Relaxed structures: InGa5P2As4

In InGa5P2As4, every As atom was replaced by Sb or Bi. Each began in the structure of InGa5P2As4, and the atoms and the lattice relaxed within its symmetry.

InGa5P2As4 (P3m1), relaxed in N12 (VASP):
{"group": "P3m1", "cell": {"a": 3.971, "c": 19.711}, "sites": [["As", "1a", 0, 0, 0.6149], ["As", "1a", 0, 0, 0.9672], ["As", "1c", "2/3", "1/3", 0.134], ["As", "1c", "2/3", "1/3", 0.78], ["Ga", "1a", 0, 0, 0.1767], ["Ga", "1a", 0, 0, 0.4907], ["Ga", "1c", "2/3", "1/3", 0.0096], ["Ga", "1c", "2/3", "1/3", 0.3339], ["Ga", "1c", "2/3", "1/3", 0.6567], ["In", "1a", 0, 0, 0.8344], ["P", "1a", 0, 0, 0.2964], ["P", "1c", "2/3", "1/3", 0.4536]]}

InGa5P2Sb4 (P3m1), relaxed in PBEsol (VASP):
{"group": "P3m1", "cell": {"a": 4.198, "c": 20.863}, "sites": [["Ga", "1a", 0, 0, 0.1886], ["Ga", "1a", 0, 0, 0.4771], ["Ga", "1c", "2/3", "1/3", 0.0163], ["Ga", "1c", "2/3", "1/3", 0.3335], ["Ga", "1c", "2/3", "1/3", 0.6505], ["In", "1a", 0, 0, 0.8369], ["P", "1a", 0, 0, 0.3019], ["P", "1c", "2/3", "1/3", 0.4478], ["Sb", "1a", 0, 0, 0.6055], ["Sb", "1a", 0, 0, 0.9705], ["Sb", "1c", "2/3", "1/3", 0.1424], ["Sb", "1c", "2/3", "1/3", 0.7769]]}

InGa5P2Sb4 (P3m1), relaxed in N12 (VASP):
{"group": "P3m1", "cell": {"a": 4.191, "c": 20.839}, "sites": [["Ga", "1a", 0, 0, 0.1891], ["Ga", "1a", 0, 0, 0.4768], ["Ga", "1c", "2/3", "1/3", 0.0166], ["Ga", "1c", "2/3", "1/3", 0.3332], ["Ga", "1c", "2/3", "1/3", 0.6505], ["In", "1a", 0, 0, 0.8366], ["P", "1a", 0, 0, 0.302], ["P", "1c", "2/3", "1/3", 0.4471], ["Sb", "1a", 0, 0, 0.6053], ["Sb", "1a", 0, 0, 0.9706], ["Sb", "1c", "2/3", "1/3", 0.1429], ["Sb", "1c", "2/3", "1/3", 0.7771]]}

InGa5P2Bi4 (P3m1), unstable to distortion according to a learned potential, relaxed in PBEsol (VASP):
{"group": "P3m1", "cell": {"a": 4.285, "c": 21.411}, "sites": [["Bi", "1a", 0, 0, 0.5995], ["Bi", "1a", 0, 0, 0.9718], ["Bi", "1c", "2/3", "1/3", 0.1466], ["Bi", "1c", "2/3", "1/3", 0.7743], ["Ga", "1a", 0, 0, 0.1959], ["Ga", "1a", 0, 0, 0.4692], ["Ga", "1c", "2/3", "1/3", 0.0201], ["Ga", "1c", "2/3", "1/3", 0.3344], ["Ga", "1c", "2/3", "1/3", 0.6467], ["In", "1a", 0, 0, 0.8378], ["P", "1a", 0, 0, 0.3058], ["P", "1c", "2/3", "1/3", 0.4458]]}

InGa5P2Bi4 (P3m1), unstable to distortion according to a learned potential, relaxed in N12 (VASP):
{"group": "P3m1", "cell": {"a": 4.299, "c": 21.526}, "sites": [["Bi", "1a", 0, 0, 0.599], ["Bi", "1a", 0, 0, 0.9724], ["Bi", "1c", "2/3", "1/3", 0.1473], ["Bi", "1c", "2/3", "1/3", 0.7744], ["Ga", "1a", 0, 0, 0.1966], ["Ga", "1a", 0, 0, 0.4684], ["Ga", "1c", "2/3", "1/3", 0.0206], ["Ga", "1c", "2/3", "1/3", 0.3344], ["Ga", "1c", "2/3", "1/3", 0.6463], ["In", "1a", 0, 0, 0.8381], ["P", "1a", 0, 0, 0.3057], ["P", "1c", "2/3", "1/3", 0.4448]]}

InGa5P2Sb4 (P3m1), held on the lattice of InGa5P2As4, relaxed in r2SCAN (VASP):
{"group": "P3m1", "cell": {"a": 3.99, "c": 19.833}, "sites": [["Ga", "1a", 0, 0, 0.1897], ["Ga", "1a", 0, 0, 0.476], ["Ga", "1c", "2/3", "1/3", 0.017], ["Ga", "1c", "2/3", "1/3", 0.3332], ["Ga", "1c", "2/3", "1/3", 0.6497], ["In", "1a", 0, 0, 0.8381], ["P", "1a", 0, 0, 0.3037], ["P", "1c", "2/3", "1/3", 0.4485], ["Sb", "1a", 0, 0, 0.6039], ["Sb", "1a", 0, 0, 0.9707], ["Sb", "1c", "2/3", "1/3", 0.1425], ["Sb", "1c", "2/3", "1/3", 0.7749]]}

InGa5P2Sb4 (P3m1), held on the lattice of InGa5P2As4, relaxed in PBEsol (VASP):
{"group": "P3m1", "cell": {"a": 3.983, "c": 19.781}, "sites": [["Ga", "1a", 0, 0, 0.1911], ["Ga", "1a", 0, 0, 0.4738], ["Ga", "1c", "2/3", "1/3", 0.0179], ["Ga", "1c", "2/3", "1/3", 0.333], ["Ga", "1c", "2/3", "1/3", 0.6487], ["In", "1a", 0, 0, 0.8385], ["P", "1a", 0, 0, 0.3052], ["P", "1c", "2/3", "1/3", 0.4487], ["Sb", "1a", 0, 0, 0.6023], ["Sb", "1a", 0, 0, 0.9711], ["Sb", "1c", "2/3", "1/3", 0.1435], ["Sb", "1c", "2/3", "1/3", 0.7742]]}

InGa5P2Sb4 (P3m1), held on the lattice of InGa5P2As4, relaxed in N12 (VASP):
{"group": "P3m1", "cell": {"a": 3.971, "c": 19.71}, "sites": [["Ga", "1a", 0, 0, 0.1917], ["Ga", "1a", 0, 0, 0.4732], ["Ga", "1c", "2/3", "1/3", 0.0184], ["Ga", "1c", "2/3", "1/3", 0.3323], ["Ga", "1c", "2/3", "1/3", 0.6486], ["In", "1a", 0, 0, 0.8385], ["P", "1a", 0, 0, 0.3056], ["P", "1c", "2/3", "1/3", 0.448], ["Sb", "1a", 0, 0, 0.6019], ["Sb", "1a", 0, 0, 0.9714], ["Sb", "1c", "2/3", "1/3", 0.1441], ["Sb", "1c", "2/3", "1/3", 0.7743]]}
